Tetragonal MnBi2O6 from first principles

The starting structure is that of CuSb2O6 (P42/mnm), with Cu replaced by Mn, and Sb replaced by Bi.

Method
VASP relaxed the atoms and the lattice in PBE+U, with PBE PAW potentials (O, Mn_pv, Bi), a 520 eV cutoff, Gaussian smearing of 0.05 eV, U = 3.9 eV on Mn d and 5×5×2 k-points along the computed cell's own vectors. r2SCAN was run once at that geometry, with no U, from the same starting spins. The spins are collinear and spin–orbit coupling is left out, so no moment has an orbital part. An atom's moment is the part within a sphere round it, so the atoms' moments needn't add up to the cell's. In a test, such moments on V to Ni lay typically 0.2 to 0.4 μB from measured ordered moments. In a test, a search of spin orders like the one below ended with antiparallel spins for three in four known antiferromagnets, and with parallel ones for seven in eight ferromagnets.

Computing times, on virtual CPUs of a shared server
Method | k-points | Work | Runs | Total CPU time
PBE+U (VASP) | 5×5×2 | 1 cell of 18 atoms, relaxed | 6 | 43 min
r2SCAN (VASP) | 5×5×2 | 1 cell of 18 atoms, fixed geometry | 1 | 19 min
A total includes any relaxation, mostly from another method's geometry, and further runs for band edges, spin states, other properties or references, whose cells and meshes can differ.

In a metal, r2SCAN tends to overstate moments. The PBE+U formation energy is against the pure elements, each relaxed by the same method but with no U on Mn. It includes the fitted corrections of Wang et al. (2021) that the Materials Project uses: −0.687 eV for each O and −1.668 eV for each Mn. In a test on known compounds, such values lay typically 0.05 eV per atom from measured enthalpies, and over 0.18 in one case of ten. It doesn't show whether the crystal is stable against other compounds.

Structure
The crystal is tetragonal (P42/mnm). Its 18-atom cell in fractional coordinates:
a, b, c = 4.986, 4.986, 9.918 Å; α, β, γ = 90°, 90°, 90°
O 0.6815 0.6815 0.6497
O 0.3185 0.3185 0.6497
O 0.6815 0.6815 0.3503
O 0.1815 0.8185 0.1497
O 0.8185 0.1815 0.1497
O 0.8185 0.1815 0.8503
O 0.2849 0.2849 0
O 0.2151 0.7849 0.5
O 0.7849 0.2151 0.5
O 0.7151 0.7151 0
O 0.3185 0.3185 0.3503
O 0.1815 0.8185 0.8503
Mn 0 0 0
Mn 0.5 0.5 0.5
Bi 0.5 0.5 0.834
Bi 0 0 0.334
Bi 0.5 0.5 0.166
Bi 0 0 0.666

Spin moments in μB, in the same order of atoms:
PBE+U: −0.08 −0.08 −0.08 −0.08 −0.08 −0.08 −0.13 −0.13 −0.13 −0.13 −0.08 −0.08 3.33 3.33 −0.02 −0.02 −0.02 −0.02
r2SCAN: −0.04 −0.04 −0.04 −0.04 −0.04 −0.04 −0.10 −0.10 −0.10 −0.10 −0.04 −0.04 2.95 2.95 −0.01 −0.01 −0.01 −0.01

Results
Property | Method and value
Net spin moment of the 18-atom cell | PBE+U gives 5.35 μB, r2SCAN gives 5.17 μB
Formation energy | PBE+U gives −1.510 eV/atom
Volume | PBE+U gives 13.70 Å³ per atom

In PBE+U the state given has parallel spins, and no gap or one of under 0.1 eV. Its spins started with sizes of 5 μB on Mn. The crystal was first relaxed from a start with parallel spins, and one other pattern of signs was then tried at that geometry. The first state is the one given. The other had antiparallel spins that cancel, and lay 12 meV per atom of Mn above it. An order that wasn't tried may lie lower. The relaxation kept the symmetry of the atoms and their starting spins. Any distortions of under 0.02 Å were then averaged out.